Relaxed structures: MgZnO2

In MgZnO2, every Mg atom was replaced by Ca or Cd. Each began in the structure of MgZnO2, and the atoms and the lattice relaxed within its symmetry.

MgZnO2 (Cmmm), relaxed in LDA (CP2K):
{"group": "Cmmm", "cell": {"a": 7.664, "b": 7.757, "c": 3.27}, "sites": [["Mg", "4i", 0, 0.316, 0], ["O", "4g", 0.183, 0.5, 0], ["O", "4j", 0, 0.183, 0.5], ["Zn", "4h", 0.1813, 0, 0.5]]}

CaZnO2 (Cmmm), relaxed in PBE (Quantum ESPRESSO):
{"group": "Cmmm", "cell": {"a": 7.998, "b": 8.827, "c": 3.522}, "sites": [["Ca", "4i", 0, 0.3107, 0], ["O", "4g", 0.1976, 0.5, 0], ["O", "4j", 0, 0.1651, 0.5], ["Zn", "4h", 0.1749, 0, 0.5]]}

CaZnO2 (Cmmm), relaxed in LDA (CP2K):
{"group": "Cmmm", "cell": {"a": 7.76, "b": 8.676, "c": 3.466}, "sites": [["Ca", "4i", 0, 0.31, 0], ["O", "4g", 0.1991, 0.5, 0], ["O", "4j", 0, 0.1635, 0.5], ["Zn", "4h", 0.1771, 0, 0.5]]}

CdZnO2 (Cmmm), relaxed in LDA (CP2K):
{"group": "Cmmm", "cell": {"a": 7.815, "b": 8.682, "c": 3.34}, "sites": [["Cd", "4i", 0, 0.314, 0], ["O", "4g", 0.1939, 0.5, 0], ["O", "4j", 0, 0.1605, 0.5], ["Zn", "4h", 0.1793, 0, 0.5]]}

CdZnO2 (Cmmm), held on the lattice of MgZnO2, relaxed in r2SCAN (VASP):
{"group": "Cmmm", "cell": {"a": 7.767, "b": 7.78, "c": 3.269}, "sites": [["Cd", "4i", 0, 0.3167, 0], ["O", "4g", 0.2052, 0.5, 0], ["O", "4j", 0, 0.1636, 0.5], ["Zn", "4h", 0.1825, 0, 0.5]]}

CdZnO2 (Cmmm), held on the lattice of MgZnO2, relaxed in PBEsol (VASP):
{"group": "Cmmm", "cell": {"a": 7.752, "b": 7.801, "c": 3.278}, "sites": [["Cd", "4i", 0, 0.3161, 0], ["O", "4g", 0.2044, 0.5, 0], ["O", "4j", 0, 0.1636, 0.5], ["Zn", "4h", 0.1833, 0, 0.5]]}

CdZnO2 (Cmmm), held on the lattice of MgZnO2, relaxed in LDA (CP2K):
{"group": "Cmmm", "cell": {"a": 7.662, "b": 7.754, "c": 3.271}, "sites": [["Cd", "4i", 0, 0.3144, 0], ["O", "4g", 0.2041, 0.5, 0], ["O", "4j", 0, 0.1631, 0.5], ["Zn", "4h", 0.1847, 0, 0.5]]}
